Relaxed structures: Li2MgSb2O7

Hydrostatic pressure was applied to Li2MgSb2O7. The atoms and the lattice relaxed at each pressure.

Li2MgSb2O7 (I4/mmm), at 3 GPa, relaxed in PBE (VASP):
{"group": "I4/mmm", "cell": {"a": 3.906, "c": 18.08}, "sites": [["Li", "4d", 0, 0.5, 0.25], ["Mg", "2a", 0, 0, 0], ["O", "2b", 0, 0, 0.5], ["O", "4e", 0, 0, 0.2844], ["O", "8g", 0, 0.5, 0.0897], ["Sb", "4e", 0, 0, 0.3912]]}

Li2MgSb2O7 (I4/mmm), at 6 GPa, relaxed in PBE (VASP):
{"group": "I4/mmm", "cell": {"a": 3.892, "c": 17.711}, "sites": [["Li", "4d", 0, 0.5, 0.25], ["Mg", "2a", 0, 0, 0], ["O", "2b", 0, 0, 0.5], ["O", "4e", 0, 0, 0.2811], ["O", "8g", 0, 0.5, 0.0912], ["Sb", "4e", 0, 0, 0.3895]]}

Li2MgSb2O7 (I4/mmm), at 9 GPa, relaxed in PBE (VASP):
{"group": "I4/mmm", "cell": {"a": 3.881, "c": 17.313}, "sites": [["Li", "4d", 0, 0.5, 0.25], ["Mg", "2a", 0, 0, 0], ["O", "2b", 0, 0, 0.5], ["O", "4e", 0, 0, 0.2772], ["O", "8g", 0, 0.5, 0.0929], ["Sb", "4e", 0, 0, 0.3876]]}

Li2MgSb2O7 (I4/mmm), at 12 GPa, relaxed in PBE (VASP):
{"group": "I4/mmm", "cell": {"a": 3.875, "c": 16.851}, "sites": [["Li", "4d", 0, 0.5, 0.25], ["Mg", "2a", 0, 0, 0], ["O", "2b", 0, 0, 0.5], ["O", "4e", 0, 0, 0.2723], ["O", "8g", 0, 0.5, 0.095], ["Sb", "4e", 0, 0, 0.3852]]}
